Computed properties of Cu3TaTe3Se (R3m)

This crystal was derived from Cu3TaTe4 (P-43m) by replacing 25% of the Te by Se in an ordered pattern.

How was it computed?
PBEsol: plane-wave DFT (VASP), gave the structure
PET-OMat-S+D3(BJ): machine-learned potential, relaxed for itself
r2SCAN: meta-GGA DFT (GPAW), at the PBEsol geometry

Computing times, on virtual CPUs of a shared server
Method | k-points | One run
PBEsol (VASP) | 5×5×5 | not given
r2SCAN (GPAW) | 5×5×5 | 2.5 min on 2 CPUs
PET-OMat-S+D3(BJ) | n/a | under 1 s on 1 CPU
One run is the wall time to compute the 8-atom cell from scratch, at fixed geometry with those k-points, plus any analysis of its bands, orbitals and charges, which differs between methods.

Spin-orbit coupling is left out of the properties listed below, though the crystal holds Te.

Where are the atoms?
The crystal is trigonal (R3m). Its primitive cell in JSON:
{"lattice_angstrom": [[5.8036, -0.0412, -0.0412], [-0.0412, 5.8036, 0.0412], [-0.0412, 0.0412, 5.8036]], "species": ["Cu", "Cu", "Cu", "Se", "Te", "Te", "Te", "Ta"], "fractional": [[0.0047, 0.5015, 0.9953], [0.4985, 0.9953, 0.9953], [0.0047, 0.9953, 0.5015], [0.2416, 0.7584, 0.7584], [0.2702, 0.2609, 0.2609], [0.7391, 0.2609, 0.7298], [0.7391, 0.7298, 0.2609], [0.002, 0.998, 0.998]]}

What is known of its stability?
At 0 K, PBEsol finds no imaginary vibration at the zone centre.

What does the calculation predict?
Property | PBEsol | PET-OMat-S+D3(BJ) | r2SCAN
Band gap (eV) | 1.00 | n/a | 1.19
Formation energy (eV/atom) | −0.283 | −0.231 | n/a
Volume per atom (Å³) | 24.43 | 23.81 | n/a
Bulk modulus (GPa) | 38 | 35 | n/a
Harmonic-mean electron mass (m_e) | 0.946 | n/a | n/a

In PBEsol the gap is indirect; the valence edge is mainly Te p and Cu d; the conduction edge is mainly Ta d and Cu d.